Tetragonal V4CrNi3 from first principles

This crystal was modelled from V4CrFe3 (P4/mmm) by replacing Fe by Ni.

We optimised the atoms and lattice with plane-wave PBEsol in VASP, keeping the symmetry. For comparison we relaxed it with the machine-learned potential PET-OMat-S.

Computing times, on virtual CPUs of a shared AMD EPYC server
Method | k-points | One run
PBEsol (VASP) | 13×13×3 | not given
r2SCAN (GPAW) | 13×13×3 | 6 min on 8 CPUs
rMS-RPBEl (VASP) | 13×13×3 | not given
PET-OMat-S | n/a | under 1 s on 1 CPU
One run is the wall time to compute the 8-atom cell from scratch, at fixed geometry with those k-points, plus any analysis of its bands, orbitals and charges, which differs between methods.

A machine-learned potential finds that this structure, once disturbed, distorts and gains at least 67 meV per atom. The properties listed below are for a state with no moment on Cr or Ni. The density of states is a broadened average over interpolated bands, and can be 20% or more from the value at the Fermi level itself.

Property | PBEsol | PET-OMat-S
Formation energy (eV/atom) | −0.043 | −0.046
Volume per atom (Å³) | 11.79 | 12.24
Density of states at E_F (states/eV per atom) | 1.47 | n/a

It has no band gap in PBEsol, and the states at the Fermi level are mainly V d and Ni d.

At 0 K, PET-OMat-S finds almost no stiffness against one strain.

The crystal is tetragonal (P4/mmm). Its primitive cell in fractional coordinates:
a, b, c = 3.001, 3.001, 10.469 Å; α, β, γ = 90°, 90°, 90°
V 0 0 0.1271
V 0 0 0.8729
V 0 0 0.3805
V 0 0 0.6195
Cr 0.5 0.5 0
Ni 0.5 0.5 0.5
Ni 0.5 0.5 0.2587
Ni 0.5 0.5 0.7413